Computed properties of Ag3NbSe4 (Ima2)

Ag3NbSe4 was derived from Cu3NbSe4 (P-43m) by replacing Cu by Ag, then rearranging the Ag and Nb atoms into a pattern of space group Ima2.

We optimised the atoms and lattice with plane-wave PBEsol in VASP, keeping the symmetry. For comparison we relaxed it with the machine-learned potential PET-OMAD-S.

Computing times, on virtual CPUs of a shared server
Method | k-points | One run
PBEsol (VASP) | 5×5×5 | 2 min on 8 CPUs
r2SCAN (VASP) | 5×5×5 | 2.1 min on 16 CPUs
PET-OMAD-S | n/a | under 1 s on 1 CPU
One run is the wall time to compute the 16-atom cell from scratch, at fixed geometry with those k-points, plus any analysis of its bands, orbitals and charges, which differs between methods.

An atom moved by 1.4 Å as the cell relaxed, so its bonds may not be those that it was built with. A machine-learned potential finds that this structure, once disturbed, distorts and gains at least 28 meV per atom. The density of states is a broadened average over interpolated bands, and can be 20% or more from the value at the Fermi level itself.

Method | Formation energy (eV/atom) | Volume per atom (Å³) | Density of states within 0.4 eV of E_F (states/eV per atom)
PBEsol | −0.191 | 25.30 | 0.32
PET-OMAD-S | −0.187 | 24.63 | n/a

It has no band gap in PBEsol, and the states at the Fermi level are mainly Nb d and Se p.

At 0 K, PET-OMAD-S finds it unstable, with imaginary vibration at the zone centre (down to 33i cm⁻¹). In PBEsol another ordering, of space group P-43m, lies 196 meV/atom lower.

The crystal is orthorhombic (Ima2). Its primitive cell in POSCAR format:
Ag3NbSe4
1.0
6.1488 0.0335 5.7373
0 5.7708 5.7708
0 -5.7039 5.7039
Ag Nb Se
6 2 8
Direct
0.4016 0.7992 0.6421
0.4016 0.2992 0.4563
0.0055 0.2473 0.2473
0.0055 0.7473 0.2473
0.9628 0.0186 0.0357
0.9628 0.5186 0.5015
0.0336 0.7332 0.7332
0.0336 0.2332 0.7332
0.2688 0.641 0.3803
0.2688 0.141 0.8508
0.7948 0.6026 0.878
0.764 0.118 0.4215
0.764 0.618 0.3145
0.7948 0.1026 0.8271
0.2688 0.0901 0.3803
0.2688 0.5901 0.8508